Relaxed structures: WMo3Se4Te4

One point defect at a time was put into WMo3Se4Te4: W-on-Mo antisite (site 3 of 3); Te vacancy (site 3 of 4); W interstitial. The perfect cell has 36 atoms. Its lattice was held, and the atoms relaxed.

WMo3Se4Te4 (P3m1), relaxed in rVV10:
{"group": "P3m1", "cell": {"a": 3.472, "c": 27.407}, "sites": [["Mo", "1b", "1/3", "2/3", 0.1339], ["Mo", "1b", "1/3", "2/3", 0.6191], ["Mo", "1c", "2/3", "1/3", 0.8845], ["Se", "1b", "1/3", "2/3", 0.3084], ["Se", "1b", "1/3", "2/3", 0.4292], ["Se", "1b", "1/3", "2/3", 0.9441], ["Se", "1c", "2/3", "1/3", 0.1934], ["Te", "1b", "1/3", "2/3", 0.8157], ["Te", "1c", "2/3", "1/3", 0.065], ["Te", "1c", "2/3", "1/3", 0.5507], ["Te", "1c", "2/3", "1/3", 0.6874], ["W", "1c", "2/3", "1/3", 0.3688]]}

A neutral W-on-Mo antisite (site 3 of 3) in WMo3Se4Te4 (P3m1), 36-atom cell, relaxed in rVV10:
{"group": "P31m", "cell": {"a": 6.014, "c": 27.407}, "sites": [["Mo", "1a", 0, 0, 0.3809], ["Mo", "2b", "1/3", "2/3", 0.3809], ["Mo", "2b", "1/3", "2/3", 0.8663], ["Mo", "3c", 0, 0.6667, 0.1155], ["Se", "1a", 0, 0, 0.0559], ["Se", "1a", 0, 0, 0.5708], ["Se", "1a", 0, 0, 0.6916], ["Se", "2b", "1/3", "2/3", 0.0559], ["Se", "2b", "1/3", "2/3", 0.5708], ["Se", "2b", "1/3", "2/3", 0.6916], ["Se", "3c", 0, 0.6672, 0.8065], ["Te", "1a", 0, 0, 0.1844], ["Te", "2b", "1/3", "2/3", 0.1844], ["Te", "3c", 0, 0.6664, 0.935], ["Te", "3c", 0, 0.6667, 0.3126], ["Te", "3c", 0, "2/3", 0.4493], ["W", "1a", 0, 0, 0.8658], ["W", "3c", 0, 0.6667, 0.6312]]}

A neutral Te vacancy (site 3 of 4) in WMo3Se4Te4 (P3m1), 36-atom cell, relaxed in rVV10:
{"group": "P31m", "cell": {"a": 6.014, "c": 27.407}, "sites": [["Mo", "1a", 0, 0, 0.1145], ["Mo", "2b", "1/3", "2/3", 0.1148], ["Mo", "3c", 0, 0.3333, 0.8657], ["Mo", "3c", 0, 0.3633, 0.3811], ["Se", "1a", 0, 0, 0.8062], ["Se", "2b", "1/3", "2/3", 0.8062], ["Se", "3c", 0, 0.3325, 0.5709], ["Se", "3c", 0, 0.3336, 0.6916], ["Se", "3c", 0, 0.3337, 0.0551], ["Te", "1a", 0, 0, 0.3214], ["Te", "1a", 0, 0, 0.9345], ["Te", "2b", "1/3", "2/3", 0.3104], ["Te", "2b", "1/3", "2/3", 0.4522], ["Te", "2b", "1/3", "2/3", 0.9345], ["Te", "3c", 0, 0.3323, 0.1836], ["W", "1a", 0, 0, 0.6313], ["W", "2b", "1/3", "2/3", 0.6311]]}

A neutral W interstitial in WMo3Se4Te4 (P3m1), 36-atom cell, relaxed in rVV10:
37
Lattice="0 6.0144 0 -5.2086 -3.0072 0 0 0 27.4068" pbc="T T T"
Se -5.07 1.009 1.299
Se -1.585 1.023 1.29
Se -3.342 4.029 1.297
Mo -5.072 -0.989 2.945
Mo -3.32 2.013 2.903
Mo -1.597 5.038 2.905
Te -1.606 1.008 4.813
Te -5.067 1.053 4.787
Te -3.304 4.002 4.781
Te -4.782 -0.818 7.717
Te -1.436 5.185 8.547
Te -3.037 2.182 8.662
Mo -4.9 -2.208 10.013
Mo -4.905 0.564 10.016
Mo -2.155 0.575 10.833
W -2.179 3.832 10.846
Te -4.034 2.182 12.196
Te -0.406 2.184 12.301
Te -2.271 -0.806 13.144
Se -3.607 -2.046 15.921
Se -1.846 1.016 15.914
Se -0.109 3.988 15.888
W -1.846 -1.02 17.538
W -3.595 1.98 17.563
W -0.109 1.999 17.56
Se -3.577 -2.02 19.199
Se -1.844 0.981 19.197
Se -0.12 3.997 19.204
Se -5.176 -0.985 22.127
Se -3.439 2.022 22.126
Se -1.703 5.03 22.128
Mo -5.172 1.021 23.746
Mo -1.701 1.02 23.746
Mo -3.436 4.026 23.746
Te -5.169 -0.984 25.62
Te -3.433 2.023 25.623
Te -1.697 5.03 25.622
